Relaxed structures: GeSiN2O

Biaxial strain was applied to GeSiN2O in the (100) plane. Positive strain is tensile. Indices refer to the conventional cell of the ordered crystal (P21). The atoms and the rest of the lattice relaxed, so that the only stress is the imposed one.

GeSiN2O (P21), -0.75% biaxial strain in the (100) plane, relaxed in PBE (VASP):
{"group": "P2_1", "cell": {"a": 5.386, "b": 4.988, "c": 5.425, "beta": 116.5}, "sites": [["Ge", "2a", 0.3216, 0.7266, 0.9759], ["N", "2a", 0.079, 0.8874, 0.6496], ["N", "2a", 0.3289, 0.3683, 0.907], ["O", "2a", 0.2212, 0.7975, 0.2397], ["Si", "2a", 0.0216, 0.2274, 0.6659]]}

GeSiN2O (P21), +0.75% biaxial strain in the (100) plane, relaxed in PBE (VASP):
{"group": "P2_1", "cell": {"a": 5.396, "b": 5.063, "c": 5.467, "beta": 116.83}, "sites": [["Ge", "2a", 0.0255, 0.7738, 0.6764], ["N", "2a", 0.0964, 0.1284, 0.6681], ["N", "2a", 0.3512, 0.6078, 0.9167], ["O", "2a", 0.2314, 0.2105, 0.2118], ["Si", "2a", 0.3317, 0.2721, 0.9752]]}

GeSiN2O (P21), +1.5% biaxial strain in the (100) plane, relaxed in PBE (VASP):
{"group": "P2_1", "cell": {"a": 5.38, "b": 5.101, "c": 5.508, "beta": 117.0}, "sites": [["Ge", "2a", 0.026, 0.7738, 0.6755], ["N", "2a", 0.0979, 0.1267, 0.6667], ["N", "2a", 0.3518, 0.6057, 0.9145], ["O", "2a", 0.2277, 0.2145, 0.2074], ["Si", "2a", 0.3304, 0.2719, 0.9735]]}

GeSiN2O (P21), +1.5% biaxial strain in the (100) plane, other dimensions held, relaxed in PBE (VASP):
{"group": "P2_1", "cell": {"a": 5.426, "b": 5.101, "c": 5.508, "beta": 117.1}, "sites": [["Ge", "2a", 0.027, 0.7734, 0.6767], ["N", "2a", 0.0999, 0.1259, 0.6663], ["N", "2a", 0.353, 0.6054, 0.9132], ["O", "2a", 0.2242, 0.2162, 0.2045], ["Si", "2a", 0.3309, 0.2717, 0.9736]]}
